Relaxed structures: Rh2CuAl

In Rh2CuAl, every Cu atom was replaced by Mn, Pd or Au. Each began in the structure of Rh2CuAl, and the atoms and the lattice relaxed within its symmetry.

Rh2CuAl (P4/mmm), relaxed in HISS (our DFT code):
{"group": "P4/mmm", "cell": {"a": 4.158, "c": 2.96}, "sites": [["Al", "1c", 0.5, 0.5, 0], ["Cu", "1a", 0, 0, 0], ["Rh", "2e", 0, 0.5, 0.5]]}

Rh2CuAl (P4/mmm), relaxed in WC (SIESTA):
{"group": "P4/mmm", "cell": {"a": 4.181, "c": 2.965}, "sites": [["Al", "1c", 0.5, 0.5, 0], ["Cu", "1a", 0, 0, 0], ["Rh", "2e", 0, 0.5, 0.5]]}

Rh2MnAl (P4/mmm), spin-polarized, relaxed in r2SCAN (our DFT code):
{"group": "P4/mmm", "cell": {"a": 4.246, "c": 3.008}, "sites": [["Al", "1c", 0.5, 0.5, 0], ["Mn", "1a", 0, 0, 0], ["Rh", "2e", 0, 0.5, 0.5]]}

Rh2MnAl (P4/mmm), spin-polarized, relaxed in HISS (our DFT code):
{"group": "P4/mmm", "cell": {"a": 4.258, "c": 3.023}, "sites": [["Al", "1c", 0.5, 0.5, 0], ["Mn", "1a", 0, 0, 0], ["Rh", "2e", 0, 0.5, 0.5]]}

Rh2PdAl (P4/mmm), relaxed in PBEsol (our DFT code):
{"group": "P4/mmm", "cell": {"a": 3.87, "c": 3.67}, "sites": [["Al", "1c", 0.5, 0.5, 0], ["Pd", "1a", 0, 0, 0], ["Rh", "2e", 0, 0.5, 0.5]]}

Rh2PdAl (P4/mmm), relaxed in HSE06 (our DFT code):
{"group": "P4/mmm", "cell": {"a": 3.891, "c": 3.64}, "sites": [["Al", "1c", 0.5, 0.5, 0], ["Pd", "1a", 0, 0, 0], ["Rh", "2e", 0, 0.5, 0.5]]}

Rh2PdAl (P4/mmm), relaxed in HISS (our DFT code):
{"group": "P4/mmm", "cell": {"a": 3.884, "c": 3.627}, "sites": [["Al", "1c", 0.5, 0.5, 0], ["Pd", "1a", 0, 0, 0], ["Rh", "2e", 0, 0.5, 0.5]]}

Rh2AuAl (P4/mmm), relaxed in PBEsol (our DFT code):
{"group": "P4/mmm", "cell": {"a": 4.286, "c": 3.136}, "sites": [["Al", "1c", 0.5, 0.5, 0], ["Au", "1a", 0, 0, 0], ["Rh", "2e", 0, 0.5, 0.5]]}

Rh2AuAl (P4/mmm), relaxed in HSE06 (our DFT code):
{"group": "P4/mmm", "cell": {"a": 4.266, "c": 3.178}, "sites": [["Al", "1c", 0.5, 0.5, 0], ["Au", "1a", 0, 0, 0], ["Rh", "2e", 0, 0.5, 0.5]]}

Rh2AuAl (P4/mmm), relaxed in HISS (our DFT code):
{"group": "P4/mmm", "cell": {"a": 4.239, "c": 3.19}, "sites": [["Al", "1c", 0.5, 0.5, 0], ["Au", "1a", 0, 0, 0], ["Rh", "2e", 0, 0.5, 0.5]]}

Rh2AuAl (P4/mmm), relaxed in WC (SIESTA):
{"group": "P4/mmm", "cell": {"a": 4.308, "c": 3.152}, "sites": [["Al", "1c", 0.5, 0.5, 0], ["Au", "1a", 0, 0, 0], ["Rh", "2e", 0, 0.5, 0.5]]}

Rh2PdAl (P4/mmm), held on the lattice of Rh2CuAl, relaxed in r2SCAN (our DFT code):
{"group": "P4/mmm", "cell": {"a": 4.176, "c": 2.964}, "sites": [["Al", "1c", 0.5, 0.5, 0], ["Pd", "1a", 0, 0, 0], ["Rh", "2e", 0, 0.5, 0.5]]}

Rh2PdAl (P4/mmm), held on the lattice of Rh2CuAl, relaxed in PBEsol (our DFT code):
{"group": "P4/mmm", "cell": {"a": 4.163, "c": 2.955}, "sites": [["Al", "1c", 0.5, 0.5, 0], ["Pd", "1a", 0, 0, 0], ["Rh", "2e", 0, 0.5, 0.5]]}

Rh2PdAl (P4/mmm), held on the lattice of Rh2CuAl, relaxed in HSE06 (our DFT code):
{"group": "P4/mmm", "cell": {"a": 4.17, "c": 2.969}, "sites": [["Al", "1c", 0.5, 0.5, 0], ["Pd", "1a", 0, 0, 0], ["Rh", "2e", 0, 0.5, 0.5]]}

Rh2PdAl (P4/mmm), held on the lattice of Rh2CuAl, relaxed in HISS (our DFT code):
{"group": "P4/mmm", "cell": {"a": 4.158, "c": 2.96}, "sites": [["Al", "1c", 0.5, 0.5, 0], ["Pd", "1a", 0, 0, 0], ["Rh", "2e", 0, 0.5, 0.5]]}
